Relaxed structures: WMoTe4

In a sheet of WMoTe4, every Mo atom was replaced by Ti, Zr, Hf or Re. Each began in the structure of WMoTe4, and the atoms and the in-plane lattice relaxed within its symmetry.

A sheet of WMoTe4, relaxed in PBE (GPAW):
6
Lattice="6.1468 0 0 0 3.5487 0 0 0 16.6402" pbc="T T F"
Te 4.104 0 6.512
Te 1.024 1.774 6.512
W 2.056 0 8.32
Mo 5.122 1.774 8.32
Te 4.104 0 10.129
Te 1.024 1.774 10.129

A sheet of WMoTe4, relaxed in LDA (SIESTA):
6
Lattice="6.0455 0 0 0 3.4897 0 0 0 16.6402" pbc="T T F"
Te 4.038 0 6.503
Te 1.006 1.745 6.505
W 2.022 0 8.32
Mo 5.037 1.745 8.32
Te 4.038 0 10.137
Te 1.006 1.745 10.136

A sheet of WTiTe4, relaxed in PBE (GPAW):
6
Lattice="6.3245 0 0 0 3.6091 0 0 0 16.5992" pbc="T T F"
Te 4.214 0 6.451
Te 1.081 1.805 6.532
W 2.16 0 8.3
Ti 5.188 1.805 8.3
Te 4.214 0 10.149
Te 1.081 1.805 10.067

A sheet of WTiTe4, relaxed in LDA (SIESTA):
6
Lattice="6.1949 0 0 0 3.5304 0 0 0 16.5992" pbc="T T F"
Te 4.14 0 6.445
Te 1.043 1.765 6.526
W 2.117 0 8.3
Ti 5.087 1.765 8.3
Te 1.043 1.765 10.073
Te 4.14 0 10.154

A sheet of WZrTe4, relaxed in PBE (GPAW):
6
Lattice="6.4505 0 0 0 3.6957 0 0 0 16.6752" pbc="T T F"
Te 4.238 0 6.398
Te 1.166 1.848 6.577
W 2.234 0 8.338
Zr 5.252 1.848 8.338
Te 1.166 1.848 10.098
Te 4.238 0 10.277

A sheet of WZrTe4, relaxed in LDA (SIESTA):
6
Lattice="6.3047 0 0 0 3.6348 0 0 0 16.6752" pbc="T T F"
Te 4.154 0 6.393
Te 1.133 1.817 6.57
W 2.176 0 8.338
Zr 5.133 1.817 8.338
Te 1.133 1.817 10.105
Te 4.154 0 10.282

A sheet of WHfTe4, relaxed in PBE (GPAW):
6
Lattice="6.4426 0 0 0 3.6904 0 0 0 16.6686" pbc="T T F"
Te 4.243 0 6.409
Te 1.156 1.845 6.572
W 2.22 0 8.334
Hf 5.253 1.845 8.334
Te 1.156 1.845 10.097
Te 4.243 0 10.26

A sheet of WHfTe4, relaxed in LDA (SIESTA):
6
Lattice="6.2793 0 0 0 3.62 0 0 0 16.6686" pbc="T T F"
Te 4.154 0 6.405
Te 1.114 1.81 6.568
W 2.163 0 8.334
Hf 5.11 1.81 8.334
Te 1.114 1.81 10.101
Te 4.154 0 10.264

A sheet of WReTe4, unstable to distortion according to a learned potential, relaxed in PBE (GPAW):
6
Lattice="6.27 0 0 0 3.4088 0 0 0 16.6157" pbc="T T F"
Te 1.06 1.704 6.284
Te 4.141 0 6.713
W 1.779 0 8.308
Re 5.602 1.704 8.308
Te 4.141 0 9.902
Te 1.06 1.704 10.332

A sheet of WReTe4, unstable to distortion according to a learned potential, relaxed in LDA (SIESTA):
6
Lattice="6.1416 0 0 0 3.35 0 0 0 16.6157" pbc="T T F"
Te 1.044 1.675 6.252
Te 4.05 0 6.708
W 1.721 0 8.308
Re 5.508 1.675 8.308
Te 4.05 0 9.908
Te 1.044 1.675 10.364

A sheet of WHfTe4, held on the lattice of WMoTe4, relaxed in PBE (GPAW):
6
Lattice="6.1471 0 0 0 3.5486 0 0 0 16.6402" pbc="T T F"
Te 4.071 0 6.298
Te 1.097 1.774 6.513
W 2.129 0 8.32
Hf 4.97 1.774 8.32
Te 1.097 1.774 10.128
Te 4.071 0 10.343

A sheet of WHfTe4, held on the lattice of WMoTe4, relaxed in LDA (SIESTA):
6
Lattice="6.0457 0 0 0 3.4895 0 0 0 16.6402" pbc="T T F"
Te 4.012 0 6.294
Te 1.062 1.745 6.511
W 2.099 0 8.32
Hf 4.899 1.745 8.32
Te 1.062 1.745 10.13
Te 4.012 0 10.347
